Hexagonal SrCa2I6 from first principles

SrCa2I6 was built from BaI2 (P-62m) by replacing Ba by Sr, then replacing 66.7% of the Sr by Ca in an ordered pattern.

Method
We optimised the atoms and lattice with plane-wave r2SCAN in our DFT code, keeping the symmetry. We then ran the hybrid HSE06 (VASP) and the hybrid r2SCANh (our DFT code) on the result. For comparison we relaxed it with PBEsol (our DFT code).

Computing times, on virtual CPUs of a shared AMD EPYC server
Method | k-points | One run
r2SCAN (our DFT code) | 4×4×6 | 95 s on 1 CPU
PBEsol (our DFT code) | 4×4×6 | 52 s on 1 CPU
HSE06 (VASP) | 2×2×3 | not given
r2SCANh (our DFT code) | 2×2×3 | 93 s on 1 CPU
One run is the wall time to compute the 9-atom cell from scratch, at fixed geometry with those k-points, plus any analysis of its bands, orbitals and charges, which differs between methods.

A machine-learned potential finds that this structure, once disturbed, distorts and gains at least 139 meV per atom. Spin-orbit coupling is left out of the properties listed below, though the crystal holds I. The formation energy's elemental references include the I2 molecule. r2SCANh is a global hybrid on r2SCAN.

Structure
The crystal is hexagonal (P-6). Its primitive cell in POSCAR format:
SrCa2I6
1.0
8.754 0 0
-4.377 7.5812 0
0 0 4.9013
I Ca Sr
6 2 1
Direct
0.4062 0.0006 0
0.5944 0.5938 0
0.9994 0.4056 0
0.7406 0.99 0.5
0.2494 0.2594 0.5
0.01 0.7506 0.5
0 0 0
0.3333 0.6667 0.5
0.6667 0.3333 0.5

Properties
Band gap (eV): r2SCAN gives 3.33, HSE06 gives 3.80, PBEsol gives 2.65, r2SCANh gives 3.92
Formation energy (eV/atom): r2SCAN gives −1.917, PBEsol gives −1.776
Volume per atom (Å³): r2SCAN gives 36.14, PBEsol gives 33.99
Bulk modulus (GPa): PBEsol gives 30
Harmonic-mean electron mass (m_e): r2SCAN gives 0.521, PBEsol gives 0.469
Long-wavelength refractive index: r2SCAN gives 2.12, PBEsol gives 2.29

In r2SCAN the gap is indirect; the valence edge is mainly I p; the conduction edge is mainly Ca d and Sr d. AK13 in the program VASP disagrees on the harmonic-mean electron mass, giving 1.653 m_e.

Stability
At 0 K, r2SCAN finds it unstable, with imaginary vibration at the zone centre (down to 45i cm⁻¹).